Relaxed structures: Mg2Zn4Se5Te

Biaxial strain was applied to Mg2Zn4Se5Te in the (100) plane. Positive strain is tensile. Indices refer to the conventional cell of the ordered crystal (Cm). The atoms and the rest of the lattice relaxed, so that the only stress is the imposed one.

Mg2Zn4Se5Te (Cm), relaxed in PBEsol (VASP):
{"group": "Cm", "cell": {"a": 21.347, "b": 4.112, "c": 7.109, "beta": 109.18}, "sites": [["Mg", "2a", 0.1628, 0, 0.8491], ["Mg", "2a", 0.498, 0.5, 0], ["Se", "2a", 0.0359, 0, 0.6925], ["Se", "2a", 0.0434, 0.5, 0.2142], ["Se", "2a", 0.2121, 0.5, 0.0536], ["Se", "2a", 0.3716, 0.5, 0.8747], ["Se", "2a", 0.377, 0, 0.3724], ["Te", "2a", 0.2108, 0, 0.5389], ["Zn", "2a", 0.1649, 0.5, 0.3212], ["Zn", "2a", 0.3345, 0.5, 0.172], ["Zn", "2a", 0.3395, 0, 0.6684], ["Zn", "2a", 0.4994, 0, 0.4928]]}

Mg2Zn4Se5Te (Cm), -1% biaxial strain in the (100) plane, relaxed in HSE06 (VASP):
{"group": "Cm", "cell": {"a": 21.619, "b": 4.103, "c": 7.095, "beta": 108.97}, "sites": [["Mg", "2a", 0.1626, 0, 0.8481], ["Mg", "2a", 0.4976, 0.5, 0.9999], ["Se", "2a", 0.0373, 0, 0.697], ["Se", "2a", 0.043, 0.5, 0.2124], ["Se", "2a", 0.2118, 0.5, 0.0509], ["Se", "2a", 0.373, 0.5, 0.876], ["Se", "2a", 0.3773, 0, 0.3729], ["Te", "2a", 0.2109, 0, 0.54], ["Zn", "2a", 0.164, 0.5, 0.3194], ["Zn", "2a", 0.3339, 0.5, 0.171], ["Zn", "2a", 0.339, 0, 0.6683], ["Zn", "2a", 0.4994, 0, 0.4941]]}

Mg2Zn4Se5Te (Cm), -1% biaxial strain in the (100) plane, relaxed in PBEsol (VASP):
{"group": "Cm", "cell": {"a": 21.458, "b": 4.071, "c": 7.038, "beta": 108.83}, "sites": [["Mg", "2a", 0.1619, 0, 0.8494], ["Mg", "2a", 0.4972, 0.5, 0.9994], ["Se", "2a", 0.0362, 0, 0.6925], ["Se", "2a", 0.0442, 0.5, 0.214], ["Se", "2a", 0.2127, 0.5, 0.0538], ["Se", "2a", 0.372, 0.5, 0.8751], ["Se", "2a", 0.3774, 0, 0.3725], ["Te", "2a", 0.2115, 0, 0.5409], ["Zn", "2a", 0.1647, 0.5, 0.3213], ["Zn", "2a", 0.3341, 0.5, 0.1718], ["Zn", "2a", 0.3391, 0, 0.6677], ["Zn", "2a", 0.499, 0, 0.4914]]}

Mg2Zn4Se5Te (Cm), -1% biaxial strain in the (100) plane, relaxed in r2SCAN (VASP):
{"group": "Cm", "cell": {"a": 21.537, "b": 4.088, "c": 7.068, "beta": 108.97}, "sites": [["Mg", "2a", 0.1623, 0, 0.8479], ["Mg", "2a", 0.4975, 0.5, 0.0002], ["Se", "2a", 0.0368, 0, 0.6958], ["Se", "2a", 0.0434, 0.5, 0.2132], ["Se", "2a", 0.2121, 0.5, 0.051], ["Se", "2a", 0.3727, 0.5, 0.8763], ["Se", "2a", 0.3774, 0, 0.3734], ["Te", "2a", 0.2111, 0, 0.5393], ["Zn", "2a", 0.1644, 0.5, 0.3188], ["Zn", "2a", 0.334, 0.5, 0.1722], ["Zn", "2a", 0.339, 0, 0.6683], ["Zn", "2a", 0.4993, 0, 0.4934]]}

Mg2Zn4Se5Te (Cm), +1% biaxial strain in the (100) plane, relaxed in HSE06 (VASP):
{"group": "Cm", "cell": {"a": 21.414, "b": 4.186, "c": 7.239, "beta": 109.61}, "sites": [["Mg", "2a", 0.164, 0, 0.8481], ["Mg", "2a", 0.499, 0.5, 0.0008], ["Se", "2a", 0.0368, 0, 0.6963], ["Se", "2a", 0.0418, 0.5, 0.212], ["Se", "2a", 0.2107, 0.5, 0.0505], ["Se", "2a", 0.3724, 0.5, 0.8755], ["Se", "2a", 0.3765, 0, 0.3729], ["Te", "2a", 0.2098, 0, 0.5371], ["Zn", "2a", 0.0001, 0.5, 0.4955], ["Zn", "2a", 0.1646, 0.5, 0.3197], ["Zn", "2a", 0.3347, 0.5, 0.1717], ["Zn", "2a", 0.3398, 0, 0.6699]]}

Mg2Zn4Se5Te (Cm), +1% biaxial strain in the (100) plane, relaxed in PBEsol (VASP):
{"group": "Cm", "cell": {"a": 21.24, "b": 4.153, "c": 7.18, "beta": 109.53}, "sites": [["Mg", "2a", 0.1637, 0, 0.8489], ["Mg", "2a", 0.4987, 0.5, 0.0004], ["Se", "2a", 0.0357, 0, 0.6923], ["Se", "2a", 0.0426, 0.5, 0.2141], ["Se", "2a", 0.2115, 0.5, 0.0535], ["Se", "2a", 0.3713, 0.5, 0.8745], ["Se", "2a", 0.3766, 0, 0.3726], ["Te", "2a", 0.2102, 0, 0.5369], ["Zn", "2a", 0.165, 0.5, 0.3209], ["Zn", "2a", 0.3351, 0.5, 0.1726], ["Zn", "2a", 0.3398, 0, 0.6693], ["Zn", "2a", 0.4998, 0, 0.4939]]}

Mg2Zn4Se5Te (Cm), +1% biaxial strain in the (100) plane, relaxed in r2SCAN (VASP):
{"group": "Cm", "cell": {"a": 21.335, "b": 4.171, "c": 7.211, "beta": 109.6}, "sites": [["Mg", "2a", 0.164, 0, 0.8492], ["Mg", "2a", 0.4988, 0.5, 0], ["Se", "2a", 0.0365, 0, 0.6945], ["Se", "2a", 0.042, 0.5, 0.212], ["Se", "2a", 0.2112, 0.5, 0.052], ["Se", "2a", 0.372, 0.5, 0.8755], ["Se", "2a", 0.3766, 0, 0.3735], ["Te", "2a", 0.2097, 0, 0.5368], ["Zn", "2a", 0.1648, 0.5, 0.3199], ["Zn", "2a", 0.3352, 0.5, 0.1729], ["Zn", "2a", 0.3393, 0, 0.6697], ["Zn", "2a", 0.4999, 0, 0.4939]]}

Mg2Zn4Se5Te (Cm), +2% biaxial strain in the (100) plane, relaxed in HSE06 (VASP):
{"group": "Cm", "cell": {"a": 21.319, "b": 4.228, "c": 7.31, "beta": 109.93}, "sites": [["Mg", "2a", 0.1648, 0, 0.8484], ["Mg", "2a", 0.4995, 0.5, 0.0011], ["Se", "2a", 0.0366, 0, 0.6961], ["Se", "2a", 0.0411, 0.5, 0.2116], ["Se", "2a", 0.2102, 0.5, 0.0506], ["Se", "2a", 0.372, 0.5, 0.875], ["Se", "2a", 0.3762, 0, 0.3729], ["Te", "2a", 0.2092, 0, 0.5358], ["Zn", "2a", 0.0005, 0.5, 0.4961], ["Zn", "2a", 0.1647, 0.5, 0.3199], ["Zn", "2a", 0.3352, 0.5, 0.1721], ["Zn", "2a", 0.34, 0, 0.6703]]}

Mg2Zn4Se5Te (Cm), +2% biaxial strain in the (100) plane, relaxed in PBEsol (VASP):
{"group": "Cm", "cell": {"a": 21.132, "b": 4.195, "c": 7.251, "beta": 109.87}, "sites": [["Mg", "2a", 0.1645, 0, 0.849], ["Mg", "2a", 0.4993, 0.5, 0.0008], ["Se", "2a", 0.0355, 0, 0.6921], ["Se", "2a", 0.0418, 0.5, 0.2138], ["Se", "2a", 0.211, 0.5, 0.0534], ["Se", "2a", 0.3709, 0.5, 0.8742], ["Se", "2a", 0.3762, 0, 0.3727], ["Te", "2a", 0.2095, 0, 0.5352], ["Zn", "2a", 0.0003, 0.5, 0.4948], ["Zn", "2a", 0.1652, 0.5, 0.321], ["Zn", "2a", 0.3355, 0.5, 0.1731], ["Zn", "2a", 0.3402, 0, 0.6701]]}

Mg2Zn4Se5Te (Cm), +2% biaxial strain in the (100) plane, relaxed in r2SCAN (VASP):
{"group": "Cm", "cell": {"a": 21.231, "b": 4.212, "c": 7.282, "beta": 109.93}, "sites": [["Mg", "2a", 0.1645, 0, 0.8489], ["Mg", "2a", 0.4995, 0.5, 0.0014], ["Se", "2a", 0.0361, 0, 0.6947], ["Se", "2a", 0.0415, 0.5, 0.2126], ["Se", "2a", 0.2103, 0.5, 0.0517], ["Se", "2a", 0.3718, 0.5, 0.8747], ["Se", "2a", 0.3761, 0, 0.372], ["Te", "2a", 0.2095, 0, 0.5362], ["Zn", "2a", 0.0001, 0.5, 0.4951], ["Zn", "2a", 0.1652, 0.5, 0.3213], ["Zn", "2a", 0.3351, 0.5, 0.1715], ["Zn", "2a", 0.3404, 0, 0.67]]}

Mg2Zn4Se5Te (Cm), +2% biaxial strain in the (100) plane, other dimensions held, relaxed in HSE06 (VASP):
{"group": "Cm", "cell": {"a": 21.564, "b": 4.228, "c": 7.31, "beta": 109.65}, "sites": [["Mg", "2a", 0.1643, 0, 0.8481], ["Mg", "2a", 0.4991, 0.5, 0.0008], ["Se", "2a", 0.0369, 0, 0.6964], ["Se", "2a", 0.0417, 0.5, 0.2121], ["Se", "2a", 0.2105, 0.5, 0.0508], ["Se", "2a", 0.3724, 0.5, 0.8754], ["Se", "2a", 0.3765, 0, 0.3731], ["Te", "2a", 0.2096, 0, 0.5364], ["Zn", "2a", 0.0001, 0.5, 0.4954], ["Zn", "2a", 0.1646, 0.5, 0.3199], ["Zn", "2a", 0.3347, 0.5, 0.1717], ["Zn", "2a", 0.3395, 0, 0.6698]]}

Mg2Zn4Se5Te (Cm), +2% biaxial strain in the (100) plane, other dimensions held, relaxed in PBEsol (VASP):
{"group": "Cm", "cell": {"a": 21.394, "b": 4.195, "c": 7.251, "beta": 109.53}, "sites": [["Mg", "2a", 0.164, 0, 0.8487], ["Mg", "2a", 0.4988, 0.5, 0.001], ["Se", "2a", 0.0359, 0, 0.6928], ["Se", "2a", 0.0426, 0.5, 0.2148], ["Se", "2a", 0.2114, 0.5, 0.0537], ["Se", "2a", 0.3713, 0.5, 0.8741], ["Se", "2a", 0.3765, 0, 0.3726], ["Te", "2a", 0.21, 0, 0.5358], ["Zn", "2a", 0.1651, 0.5, 0.321], ["Zn", "2a", 0.335, 0.5, 0.1721], ["Zn", "2a", 0.3396, 0, 0.669], ["Zn", "2a", 0.4998, 0, 0.4944]]}

Mg2Zn4Se5Te (Cm), +2% biaxial strain in the (100) plane, other dimensions held, relaxed in r2SCAN (VASP):
{"group": "Cm", "cell": {"a": 21.48, "b": 4.212, "c": 7.282, "beta": 109.64}, "sites": [["Mg", "2a", 0.1643, 0, 0.8488], ["Mg", "2a", 0.499, 0.5, 0.0006], ["Se", "2a", 0.0366, 0, 0.695], ["Se", "2a", 0.0419, 0.5, 0.2127], ["Se", "2a", 0.2109, 0.5, 0.0521], ["Se", "2a", 0.3721, 0.5, 0.8753], ["Se", "2a", 0.3765, 0, 0.3732], ["Te", "2a", 0.2097, 0, 0.536], ["Zn", "2a", 0.1647, 0.5, 0.3203], ["Zn", "2a", 0.335, 0.5, 0.1721], ["Zn", "2a", 0.3394, 0, 0.6696], ["Zn", "2a", 0.4998, 0, 0.4945]]}
